Relaxed structures: Ti12Zn11CoN4

A second Co atom was put on Zn sites at different distances from the first, in Co-doped Ti3Zn3N. All runs used one cell of 28 atoms, in which the atoms and the lattice relaxed.

Ti12Zn11CoN4 (R-3m), relaxed in r2SCAN:
{"group": "R-3m", "cell": {"a": 7.997, "c": 19.81}, "sites": [["Co", "3a", 0, 0, 0], ["N", "3b", 0, 0, 0.5], ["N", "9e", 0, 0.5, 0], ["Ti", "18h", 0.0836, 0.5418, 0.3508], ["Ti", "18h", 0.0918, 0.5459, 0.102], ["Zn", "6c", 0, 0, 0.2109], ["Zn", "9d", 0, 0.5, 0.5], ["Zn", "18h", 0.1097, 0.2193, 0.0952]]}

Ti12Zn11CoN4 (R-3m), relaxed in PBEsol:
{"group": "R-3m", "cell": {"a": 7.944, "c": 19.693}, "sites": [["Co", "3a", 0, 0, 0], ["N", "3b", 0, 0, 0.5], ["N", "9e", 0, 0.5, 0], ["Ti", "18h", 0.0835, 0.5417, 0.351], ["Ti", "18h", 0.0917, 0.5458, 0.1021], ["Zn", "6c", 0, 0, 0.2114], ["Zn", "9d", 0, 0.5, 0.5], ["Zn", "18h", 0.1102, 0.2204, 0.0951]]}

Ti12Zn11CoN4 (R-3m), relaxed in r2SCAN+rVV10:
{"group": "R-3m", "cell": {"a": 7.972, "c": 19.744}, "sites": [["Co", "3a", 0, 0, 0], ["N", "3b", 0, 0, 0.5], ["N", "9e", 0, 0.5, 0], ["Ti", "18h", 0.0829, 0.5414, 0.3511], ["Ti", "18h", 0.0909, 0.5454, 0.1022], ["Zn", "6c", 0, 0, 0.2108], ["Zn", "9d", 0, 0.5, 0.5], ["Zn", "18h", 0.1097, 0.2193, 0.0953]]}

Ti6Zn5CoN2 (Cm), close pair, relaxed in r2SCAN:
{"group": "Cm", "cell": {"a": 13.729, "b": 7.983, "c": 8.019, "beta": 124.63}, "sites": [["Co", "2a", 0.161, 0, 0.849], ["Co", "2a", 0.3699, 0, 0.119], ["N", "2a", 0.3746, 0.5, 0.1249], ["N", "2a", 0.3747, 0.5, 0.6247], ["N", "4b", 0.1248, 0.2514, 0.1267], ["Ti", "2a", 0.065, 0.5, 0.0704], ["Ti", "2a", 0.1865, 0, 0.1756], ["Ti", "2a", 0.3192, 0.5, 0.8181], ["Ti", "2a", 0.434, 0.5, 0.4336], ["Ti", "4b", 0.0057, 0.1795, 0.817], ["Ti", "4b", 0.2513, 0.3189, 0.4314], ["Ti", "4b", 0.2523, 0.3107, 0.0688], ["Ti", "4b", 0.4966, 0.3126, 0.1775], ["Zn", "2a", 0.0795, 0.5, 0.412], ["Zn", "2a", 0.0861, 0.5, 0.7569], ["Zn", "2a", 0.1641, 0, 0.4942], ["Zn", "2a", 0.3745, 0, 0.623], ["Zn", "4b", 0.1257, 0.2449, 0.6303], ["Zn", "4b", 0.3329, 0.1631, 0.8375], ["Zn", "4b", 0.4162, 0.1648, 0.41]]}

Ti6Zn5CoN2 (Cm), close pair, relaxed in PBEsol:
{"group": "Cm", "cell": {"a": 13.641, "b": 7.934, "c": 7.97, "beta": 124.62}, "sites": [["Co", "2a", 0.1616, 0, 0.8486], ["Co", "2a", 0.369, 0, 0.1186], ["N", "2a", 0.3745, 0.5, 0.1249], ["N", "2a", 0.3752, 0.5, 0.6252], ["N", "4b", 0.125, 0.2511, 0.1265], ["Ti", "2a", 0.0651, 0.5, 0.0706], ["Ti", "2a", 0.1864, 0, 0.176], ["Ti", "2a", 0.319, 0.5, 0.8181], ["Ti", "2a", 0.4337, 0.5, 0.4332], ["Ti", "4b", 0.0054, 0.1796, 0.8172], ["Ti", "4b", 0.2511, 0.319, 0.4316], ["Ti", "4b", 0.2524, 0.3107, 0.0685], ["Ti", "4b", 0.4968, 0.3126, 0.1779], ["Zn", "2a", 0.0796, 0.5, 0.4115], ["Zn", "2a", 0.0866, 0.5, 0.7584], ["Zn", "2a", 0.1637, 0, 0.4929], ["Zn", "2a", 0.3746, 0, 0.6232], ["Zn", "4b", 0.1255, 0.2449, 0.6302], ["Zn", "4b", 0.3334, 0.1641, 0.8376], ["Zn", "4b", 0.4159, 0.1655, 0.4098]]}

Ti6Zn5CoN2 (Cm), close pair, relaxed in r2SCAN+rVV10:
{"group": "Cm", "cell": {"a": 13.694, "b": 7.958, "c": 7.994, "beta": 124.66}, "sites": [["Co", "2a", 0.161, 0, 0.8486], ["Co", "2a", 0.3702, 0, 0.119], ["N", "2a", 0.3746, 0.5, 0.125], ["N", "2a", 0.3747, 0.5, 0.6249], ["N", "4b", 0.1247, 0.2513, 0.1266], ["Ti", "2a", 0.0647, 0.5, 0.0699], ["Ti", "2a", 0.1866, 0, 0.1759], ["Ti", "2a", 0.3186, 0.5, 0.8177], ["Ti", "2a", 0.4345, 0.5, 0.4343], ["Ti", "4b", 0.0056, 0.18, 0.8166], ["Ti", "4b", 0.2513, 0.3182, 0.4319], ["Ti", "4b", 0.2523, 0.3102, 0.0682], ["Ti", "4b", 0.4966, 0.3119, 0.1784], ["Zn", "2a", 0.0797, 0.5, 0.4124], ["Zn", "2a", 0.086, 0.5, 0.7566], ["Zn", "2a", 0.1643, 0, 0.4946], ["Zn", "2a", 0.3745, 0, 0.6231], ["Zn", "4b", 0.1257, 0.2451, 0.63], ["Zn", "4b", 0.3328, 0.1631, 0.8371], ["Zn", "4b", 0.4162, 0.1647, 0.4102]]}

Ti6Zn5CoN2 (Imma), far pair, relaxed in r2SCAN:
{"group": "Imma", "cell": {"a": 7.952, "b": 8.025, "c": 11.312}, "sites": [["Co", "4b", 0, 0, 0.5], ["N", "4a", 0, 0, 0], ["N", "4d", 0.25, 0.25, 0.75], ["Ti", "4e", 0, 0.25, 0.0576], ["Ti", "4e", 0, 0.25, 0.6871], ["Ti", "16j", 0.1876, 0.0678, 0.8778], ["Zn", "4c", 0.25, 0.25, 0.25], ["Zn", "8h", 0, 0.0773, 0.2935], ["Zn", "8i", 0.1618, 0.25, 0.4599]]}

Ti6Zn5CoN2 (Imma), far pair, relaxed in PBEsol:
{"group": "Imma", "cell": {"a": 7.894, "b": 7.978, "c": 11.246}, "sites": [["Co", "4b", 0, 0, 0.5], ["N", "4a", 0, 0, 0], ["N", "4d", 0.25, 0.25, 0.75], ["Ti", "4e", 0, 0.25, 0.0582], ["Ti", "4e", 0, 0.25, 0.687], ["Ti", "16j", 0.1876, 0.0676, 0.8778], ["Zn", "4c", 0.25, 0.25, 0.25], ["Zn", "8h", 0, 0.0766, 0.293], ["Zn", "8i", 0.1626, 0.25, 0.4601]]}

Ti6Zn5CoN2 (Imma), far pair, relaxed in r2SCAN+rVV10:
{"group": "Imma", "cell": {"a": 7.927, "b": 7.999, "c": 11.279}, "sites": [["Co", "4b", 0, 0, 0.5], ["N", "4a", 0, 0, 0], ["N", "4d", 0.25, 0.25, 0.75], ["Ti", "4e", 0, 0.25, 0.0584], ["Ti", "4e", 0, 0.25, 0.6866], ["Ti", "16j", 0.1882, 0.0673, 0.8778], ["Zn", "4c", 0.25, 0.25, 0.25], ["Zn", "8h", 0, 0.0775, 0.2934], ["Zn", "8i", 0.162, 0.25, 0.4598]]}
